Relaxed structures: Cs2AgTlF6

In Cs2AgTlF6, one Tl atom in 4 was replaced by Ga or In. All runs used one cell of 40 atoms, in which the atoms and the lattice relaxed.

Cs2AgTlF6 (Fm-3m), relaxed in r2SCAN (VASP):
{"group": "Fm-3m", "cell": {"a": 9.155}, "sites": [["Ag", "4b", 0, 0, 0.5], ["Cs", "8c", 0.25, 0.25, 0.25], ["F", "24e", 0, 0, 0.2392], ["Tl", "4a", 0, 0, 0]]}

Cs2AgTlF6 (Fm-3m), relaxed in PBEsol (VASP):
{"group": "Fm-3m", "cell": {"a": 9.103}, "sites": [["Ag", "4b", 0, 0, 0.5], ["Cs", "8c", 0.25, 0.25, 0.25], ["F", "24e", 0, 0, 0.2414], ["Tl", "4a", 0, 0, 0]]}

Ga substituting for Tl in Cs2AgTlF6 (Fm-3m), 1 in 4, relaxed in r2SCAN (VASP):
{"group": "Pm-3m", "cell": {"a": 9.081}, "sites": [["Ag", "1b", 0.5, 0.5, 0.5], ["Ag", "3d", 0, 0, 0.5], ["Cs", "8g", 0.2451, 0.2451, 0.2451], ["F", "6e", 0, 0, 0.2117], ["F", "6f", 0.2389, 0.5, 0.5], ["F", "12h", 0, 0.2579, 0.5], ["Ga", "1a", 0, 0, 0], ["Tl", "3c", 0, 0.5, 0.5]]}

Ga substituting for Tl in Cs2AgTlF6 (Fm-3m), 1 in 4, relaxed in PBEsol (VASP):
{"group": "Pm-3m", "cell": {"a": 9.03}, "sites": [["Ag", "1b", 0.5, 0.5, 0.5], ["Ag", "3d", 0, 0, 0.5], ["Cs", "8g", 0.2449, 0.2449, 0.2449], ["F", "6e", 0, 0, 0.2132], ["F", "6f", 0.2412, 0.5, 0.5], ["F", "12h", 0, 0.2556, 0.5], ["Ga", "1a", 0, 0, 0], ["Tl", "3c", 0, 0.5, 0.5]]}

In substituting for Tl in Cs2AgTlF6 (Fm-3m), 1 in 4, relaxed in r2SCAN (VASP):
{"group": "Pm-3m", "cell": {"a": 9.132}, "sites": [["Ag", "1b", 0.5, 0.5, 0.5], ["Ag", "3d", 0, 0, 0.5], ["Cs", "8g", 0.249, 0.249, 0.249], ["F", "6e", 0, 0, 0.2293], ["F", "6f", 0.2392, 0.5, 0.5], ["F", "12h", 0, 0.26, 0.5], ["In", "1a", 0, 0, 0], ["Tl", "3c", 0, 0.5, 0.5]]}

In substituting for Tl in Cs2AgTlF6 (Fm-3m), 1 in 4, relaxed in PBEsol (VASP):
{"group": "Pm-3m", "cell": {"a": 9.082}, "sites": [["Ag", "1b", 0.5, 0.5, 0.5], ["Ag", "3d", 0, 0, 0.5], ["Cs", "8g", 0.249, 0.249, 0.249], ["F", "6e", 0, 0, 0.2307], ["F", "6f", 0.2415, 0.5, 0.5], ["F", "12h", 0, 0.2576, 0.5], ["In", "1a", 0, 0, 0], ["Tl", "3c", 0, 0.5, 0.5]]}
